Relaxed structures: CsInBr3

Films of CsInBr3 were cut with (001), (100) or (110) faces. Each has the bulk's composition, and bare surfaces. Indices refer to the conventional cell of the ordered crystal (P-1). The in-plane lattice was held at the bulk's, and all atoms relaxed.

CsInBr3 (P-1), relaxed in r2SCAN (our DFT code):
{"group": "P-1", "cell": {"a": 6.216, "b": 8.065, "c": 9.377, "alpha": 105.46, "beta": 97.79, "gamma": 100.56}, "sites": [["Br", "2i", 0.024, 0.7467, 0.0433], ["Br", "2i", 0.2459, 0.5489, 0.6755], ["Br", "2i", 0.3779, 0.1025, 0.6939], ["Cs", "2i", 0.1897, 0.1806, 0.3235], ["In", "2i", 0.333, 0.3935, 0.8796]]}

CsInBr3 (P-1), relaxed in LDA (CP2K):
{"group": "P-1", "cell": {"a": 5.88, "b": 7.768, "c": 8.972, "alpha": 105.14, "beta": 96.14, "gamma": 99.3}, "sites": [["Br", "2i", 0.0541, 0.7443, 0.0378], ["Br", "2i", 0.2484, 0.5531, 0.6598], ["Br", "2i", 0.3696, 0.0982, 0.6919], ["Cs", "2i", 0.1911, 0.1741, 0.3211], ["In", "2i", 0.3218, 0.4044, 0.8818]]}

The (001) surface of CsInBr3 (P-1), 8.7 Å film, relaxed in r2SCAN (our DFT code):
10
Lattice="6.2153 -0.0279 0 -1.4394 7.9356 0 0 0 18.7394" pbc="T T F"
Br 4.825 5.503 6.455
Br 4.847 1.236 6.73
Cs 1.708 3.388 6.663
In 4.324 7.291 8.273
Br 1.709 0.657 8.962
Br 0.786 4.987 9.777
In 2.947 6.261 10.467
Br 3.863 4.38 12.009
Cs 0.787 2.256 12.076
Br 3.885 0.113 12.285

The (001) surface of CsInBr3 (P-1), 8.7 Å film, relaxed in PBEsol (our DFT code):
10
Lattice="6.069 0 0 -1.3702 7.8627 0 0 0 18.7394" pbc="T T F"
Br 4.727 5.431 6.472
Br 4.767 1.245 6.724
Cs 1.684 3.35 6.735
In 4.277 7.23 8.278
Br 1.733 0.644 8.969
Br 0.729 4.964 9.77
In 2.883 6.241 10.461
Cs 0.777 2.258 12.005
Br 3.763 4.363 12.016
Br 3.804 0.177 12.268

The (001) surface of CsInBr3 (P-1), 8.7 Å film, relaxed in LDA (CP2K):
10
Lattice="5.8783 0.0271 0 -1.2924 7.6579 0 0 0 18.7394" pbc="T T F"
Br 4.681 5.374 6.418
Br 4.714 1.347 6.827
Cs 1.75 3.318 6.757
In 4.255 7.055 8.327
Br 1.813 0.663 9.022
Br 0.595 4.814 9.717
In 2.74 6.107 10.412
Br 3.574 4.158 11.913
Cs 0.659 2.159 11.982
Br 3.606 0.13 12.321

The (110) surface of CsInBr3 (P-1), 8.4 Å film, relaxed in r2SCAN (our DFT code):
20
Lattice="11.0456 0.0626 0 -1.1622 9.3038 0 0 0 19.6732" pbc="T T F"
Br 9.186 0.857 6.517
Br 6.249 6.527 6.564
In 4.617 8.564 6.744
Cs 9.83 6.888 7.254
Br 2.474 7.203 7.631
Br 0.591 3.603 7.796
Cs 4.294 3.986 8.407
In 9.689 2.182 8.669
Br 6.072 0.805 8.843
Br 8.006 4.172 8.978
Br -0.639 7.928 10.696
Br 2.457 1.991 10.83
In 9.886 0.676 11.004
Cs 3.072 8.114 11.266
Br 6.776 8.497 11.877
Br 4.893 4.897 12.042
Cs 8.582 5.275 12.419
In 2.749 3.536 12.929
Br 1.118 5.573 13.109
Br 10.388 2.002 13.156

The (110) surface of CsInBr3 (P-1), 8.4 Å film, relaxed in PBEsol (our DFT code):
20
Lattice="10.8242 0 0 -1.1908 9.1813 0 0 0 19.6732" pbc="T T F"
Br 8.782 0.776 6.533
Br 6.263 6.334 6.652
In 4.84 8.528 6.921
Cs 9.775 6.703 7.232
Br 0.53 3.445 7.571
Br 2.572 7.166 7.643
Cs 4.22 3.93 8.438
In 9.43 2.107 8.682
Br 7.891 4.169 9.04
Br 6.082 0.833 9.111
Br 2.261 1.876 10.562
Br -0.739 7.722 10.633
In 9.736 0.602 10.991
Cs 2.932 7.961 11.235
Br 4.579 4.725 12.03
Br 6.621 8.446 12.103
Cs 8.201 5.188 12.441
In 2.311 3.363 12.752
Br 0.889 5.557 13.022
Br 10.385 1.934 13.14

The (110) surface of CsInBr3 (P-1), 8.4 Å film, relaxed in LDA (CP2K):
20
Lattice="10.4718 -0.0271 0 -1.175 8.8975 0 0 0 19.6732" pbc="T T F"
Br 8.469 0.793 6.506
Br 5.98 6.111 6.541
In 4.633 8.329 6.938
Cs 9.404 6.571 7.19
Br 0.492 3.424 7.598
Br 2.418 6.971 7.799
Cs 4.034 3.786 8.395
In 9.037 2.057 8.723
Br 7.578 4.163 9.089
Br 5.974 0.85 9.187
Br 2.09 1.754 10.486
Br -0.689 7.339 10.585
In 9.499 0.52 10.95
Cs 2.855 7.716 11.279
Br 4.471 4.531 11.874
Br 6.397 8.078 12.075
Cs 7.957 4.904 12.483
In 2.256 3.172 12.735
Br 0.909 5.391 13.132
Br 10.067 1.784 13.167
